Relaxed structures: RuCo2Ni2Al5

In RuCo2Ni2Al5, one Co atom in 6 (14-fold site) was replaced by Zn, Rh or Ag. All runs used one cell of 30 atoms, in which the atoms and the lattice relaxed.

RuCo2Ni2Al5 (Cm), spin-polarized, relaxed in PBEsol:
{"group": "Cm", "cell": {"a": 7.041, "b": 4.066, "c": 8.632, "beta": 105.81}, "sites": [["Al", "2a", 0.099, 0, 0.2971], ["Al", "2a", 0.2003, 0.5, 0.1008], ["Al", "2a", 0.3018, 0, 0.9051], ["Al", "2a", 0.401, 0.5, 0.7028], ["Al", "2a", 0.4979, 0, 0.4938], ["Co", "2a", 0.0002, 0, 0.0003], ["Co", "2a", 0.2986, 0.5, 0.3962], ["Ni", "2a", 0.1013, 0.5, 0.8035], ["Ni", "2a", 0.3997, 0, 0.1992], ["Ru", "2a", 0.2004, 0, 0.6012]]}

Zn substituting for Co (14-fold site) in RuCo2Ni2Al5 (Cm), 1 in 6, spin-polarized, relaxed in PBEsol:
30
Lattice="-6.1293 -3.5388 0.0048 6.1246 -3.5306 -0.0024 2.0382 1.1767 8.355" pbc="T T T"
Co -2.045 -3.518 0.032
Co 2.055 -3.543 0.03
Al -4.097 -2.366 0.794
Al 0.006 -2.361 0.796
Al 4.083 -2.345 0.793
Ni -0.004 -4.702 1.649
Ni 2.051 -1.183 1.646
Ni -2.057 -1.187 1.662
Al -0.002 -0.001 2.306
Al -2.044 -3.538 2.505
Al 2.039 -3.532 2.503
Ru -4.151 -2.397 3.347
Ru 4.148 -2.392 3.351
Ru -0.002 -2.281 3.354
Al -0.002 -4.604 4.211
Al -2.14 -1.236 4.213
Al 2.137 -1.23 4.209
Zn -0.006 -0.003 4.903
Co -2.04 -3.539 5.047
Co 2.04 -3.528 5.044
Al -0.005 -2.41 5.927
Al -4.044 -2.335 5.892
Al 4.035 -2.33 5.924
Ni -0.006 -4.718 6.717
Ni -2.051 -1.184 6.718
Ni 2.036 -1.177 6.714
Al -2.045 -3.542 7.533
Al 2.034 -3.53 7.531
Al -0.014 -0.008 7.559
Co 2.016 1.164 8.283

Zn substituting for Co (14-fold site) in RuCo2Ni2Al5 (Cm), 1 in 6, spin-polarized, relaxed in HSE06 (doubtful):
30
Lattice="-6.1656 -3.5597 -0.0027 6.1689 -3.5654 0.0014 2.058 1.1882 8.4123" pbc="T T T"
Co 2.072 -3.571 0.013
Co -2.053 -3.545 0.012
Al -4.11 -2.373 0.816
Al 0.009 -2.388 0.822
Al 4.105 -2.364 0.824
Ni 0.003 -4.743 1.66
Ni -2.063 -1.191 1.675
Ni 2.063 -1.192 1.661
Al -0.001 -0.001 2.365
Al -2.052 -3.561 2.539
Al 2.059 -3.562 2.54
Ru -4.178 -2.412 3.357
Ru 4.182 -2.413 3.369
Ru 0.004 -2.297 3.368
Al 0.004 -4.637 4.198
Al -2.151 -1.242 4.198
Al 2.155 -1.243 4.2
Zn -0.004 -0.002 4.974
Co -2.052 -3.56 5.077
Co 2.06 -3.562 5.079
Al 0.005 -2.437 5.945
Al -4.056 -2.342 5.914
Al 4.061 -2.343 5.946
Ni 0.012 -4.761 6.767
Ni -2.05 -1.183 6.764
Ni 2.052 -1.175 6.768
Al -2.041 -3.565 7.571
Al 2.06 -3.551 7.573
Al -0.008 -0.004 7.609
Co 2.041 1.178 8.35

Rh substituting for Co (14-fold site) in RuCo2Ni2Al5 (Cm), 1 in 6, spin-polarized, relaxed in PBEsol:
30
Lattice="-6.123 -3.5351 0.0013 6.1215 -3.5326 -0.0007 2.0397 1.1776 8.332" pbc="T T T"
Co -2.042 -3.54 0.002
Co 2.035 -3.531 0.001
Al -4.082 -2.357 0.792
Al -0.001 -2.356 0.791
Al 4.08 -2.355 0.791
Ni -0.002 -4.708 1.634
Ni 2.044 -1.18 1.633
Ni -2.046 -1.181 1.654
Al 0.001 0 2.433
Al -2.042 -3.536 2.476
Al 2.038 -3.533 2.476
Ru -4.088 -2.36 3.315
Ru 4.086 -2.358 3.314
Ru -0.001 -2.35 3.315
Al -0.001 -4.677 4.197
Al -2.072 -1.196 4.202
Al 2.07 -1.195 4.197
Co -2.042 -3.535 5.028
Co 2.039 -3.533 5.028
Rh -0.001 -0.001 5.054
Al -0.001 -2.401 5.869
Al -4.044 -2.335 5.865
Al 4.041 -2.333 5.869
Ni -0.001 -4.721 6.677
Ni -2.035 -1.175 6.678
Ni 2.033 -1.173 6.677
Al -2.041 -3.536 7.494
Al 2.039 -3.532 7.493
Al -0.003 -0.001 7.552
Co -4.079 -2.355 8.32

Rh substituting for Co (14-fold site) in RuCo2Ni2Al5 (Cm), 1 in 6, spin-polarized, relaxed in HSE06 (doubtful):
30
Lattice="-6.1631 -3.5583 0.01 6.1556 -3.5453 -0.005 2.0441 1.1802 8.4045" pbc="T T T"
Al -4.106 -2.371 0.823
Al -0.01 -2.367 0.818
Al 4.101 -2.37 0.813
Ni -0.01 -4.731 1.659
Ni -2.066 -1.193 1.675
Ni 2.054 -1.189 1.654
Al -2.061 -3.557 2.54
Al 2.045 -3.552 2.535
Al -0.004 -0.002 2.499
Ru -4.118 -2.377 3.342
Ru -0.006 -2.367 3.337
Ru 4.102 -2.367 3.332
Al -0.009 -4.714 4.219
Al -2.081 -1.201 4.222
Al 2.068 -1.196 4.214
Co -2.06 -3.558 5.082
Co 2.045 -3.551 5.077
Rh -0.004 -0.002 5.093
Al -4.087 -2.359 5.901
Al -0.008 -2.401 5.899
Al 4.072 -2.352 5.894
Ni -0.011 -4.758 6.745
Ni -2.044 -1.18 6.743
Ni 2.03 -1.176 6.74
Al -2.065 -3.559 7.558
Al 2.041 -3.554 7.553
Al -0.011 -0.006 7.598
Co -4.113 -2.374 8.407
Co -0.014 -2.384 8.406
Co 4.084 -2.365 8.401

Ag substituting for Co (14-fold site) in RuCo2Ni2Al5 (Cm), 1 in 6, spin-polarized, relaxed in PBEsol:
30
Lattice="-6.1468 -3.5489 0.0044 6.1431 -3.5424 -0.0022 2.0445 1.1804 8.3699" pbc="T T T"
Co 2.056 -3.551 0.023
Co -2.051 -3.535 0.025
Al -4.107 -2.371 0.793
Al 0.005 -2.368 0.794
Al 4.095 -2.354 0.792
Ni -0.003 -4.719 1.64
Ni 2.055 -1.186 1.638
Ni -2.061 -1.19 1.687
Al 0 0 2.335
Al -2.05 -3.55 2.499
Al 2.044 -3.542 2.496
Ru -4.145 -2.393 3.335
Ru 4.141 -2.388 3.337
Ru -0.001 -2.312 3.339
Al -0.002 -4.623 4.195
Al -2.141 -1.236 4.204
Al 2.138 -1.233 4.192
Co -2.047 -3.55 5.044
Co 2.045 -3.54 5.042
Ag -0.004 -0.002 5.039
Al -0.004 -2.465 5.933
Al -4.013 -2.317 5.904
Al 4.006 -2.313 5.931
Ni -0.006 -4.758 6.722
Ni -2.033 -1.174 6.722
Ni 2.02 -1.168 6.72
Al -2.051 -3.552 7.538
Al 2.041 -3.542 7.536
Al -0.012 -0.007 7.643
Co -4.115 -2.376 8.312

Ag substituting for Co (14-fold site) in RuCo2Ni2Al5 (Cm), 1 in 6, spin-polarized, relaxed in HSE06 (doubtful):
30
Lattice="-6.1824 -3.5694 0.0032 6.1821 -3.569 -0.0016 2.0575 1.1879 8.4368" pbc="T T T"
Co -2.061 -3.565 0.008
Co 2.064 -3.572 0.007
Al -4.117 -2.377 0.826
Al 0.001 -2.388 0.826
Al 4.115 -2.374 0.824
Ni -0.001 -4.748 1.658
Ni -2.073 -1.197 1.697
Ni 2.07 -1.196 1.656
Al 0 0 2.395
Al -2.062 -3.571 2.548
Al 2.058 -3.569 2.546
Ru -4.175 -2.41 3.356
Ru 4.172 -2.408 3.357
Ru 0 -2.321 3.359
Al -0.001 -4.65 4.189
Al -2.156 -1.245 4.198
Al 2.154 -1.245 4.187
Co -2.061 -3.571 5.09
Co 2.059 -3.569 5.088
Ag -0.003 -0.002 5.099
Al -4.035 -2.33 5.932
Al -0.002 -2.482 5.953
Al 4.031 -2.33 5.952
Ni 0.002 -4.793 6.783
Ni -2.043 -1.179 6.784
Ni 2.032 -1.171 6.782
Al -2.056 -3.576 7.591
Al 2.057 -3.562 7.59
Al -0.012 -0.007 7.699
Co -4.129 -2.384 8.391
